Relaxed structures from a DFT study of InAs (F-43m) with Ga on 6.25% of the In sites (1.1×10²¹ cm⁻³); periodic array of neutral dopants, at the undoped r2SCAN+rVV10 lattice

They can include metastable forms, forms that only their symmetry keeps from distorting, and reference structures, such as a clean host or a free molecule. Many lattices were held, and may come from another functional.

A doped cell at another concentration (32 As, 1 Ga and 31 In atoms), relaxed in r2SCAN on the undoped crystal's lattice:
64
Lattice="12.1647 0 0 0 12.1647 0 0 0 12.1647" pbc="T T T"
In 3.01 3.01 0.001
In 9.149 3.01 0.008
In -0.001 6.08 0.001
In 6.079 6.083 0.002
In 3.009 9.15 0.007
In 9.152 9.152 -0.001
In 6.082 12.163 0.002
Ga 12.161 12.163 0.003
As 1.436 1.437 1.441
As 10.725 10.724 1.441
As 7.601 1.516 1.527
As 4.545 4.544 1.514
As 10.644 4.56 1.523
As 1.518 7.598 1.526
As 7.617 7.618 1.513
As 4.561 10.643 1.522
In 6.077 3.039 3.043
In 12.16 3.009 3.015
In 3.039 6.073 3.045
In 9.123 6.086 3.041
In 6.085 9.123 3.042
In 0.001 9.15 3.015
In 3.011 12.162 3.013
In 9.152 12.162 3.016
As 4.544 1.511 4.549
As 10.65 7.618 4.548
As 10.643 1.517 4.565
As 1.509 4.542 4.552
As 7.603 4.56 4.563
As 4.56 7.602 4.562
As 1.52 10.643 4.563
As 7.617 10.649 4.55
In 6.082 0 6.084
In 3.039 3.037 6.083
In 9.123 3.039 6.088
In 6.082 6.081 6.083
In 12.163 6.082 6.085
In 3.04 9.122 6.088
In 9.122 9.121 6.083
In 0 12.162 6.085
As 1.519 1.517 7.608
As 7.618 1.511 7.621
As 10.651 4.544 7.621
As 4.56 4.56 7.605
As 1.511 7.618 7.621
As 7.601 7.599 7.608
As 10.644 10.642 7.605
As 4.545 10.651 7.62
In 6.085 3.039 9.126
In 3.039 6.085 9.125
In 9.122 6.073 9.128
In 6.076 9.123 9.126
In 0 3.01 9.155
In 12.162 9.151 9.156
In 3.012 12.163 9.156
In 9.153 12.161 9.155
As 4.561 1.519 10.647
As 1.52 4.561 10.645
As 10.643 7.601 10.645
As 7.602 10.643 10.645
As 10.723 1.439 10.73
As 7.615 4.543 10.658
As 4.543 7.618 10.655
As 1.437 10.724 10.731

A doped cell (GaIn15As16), relaxed in r2SCAN on the undoped crystal's lattice:
{"group": "I-43m", "cell": {"a": 12.165}, "sites": [["As", "8c", 0.1183, 0.1183, 0.1183], ["As", "24g", 0.1245, 0.3739, 0.3739], ["Ga", "2a", 0, 0, 0], ["In", "6b", 0, 0, 0.5], ["In", "24g", 0.0003, 0.2478, 0.7522]]}
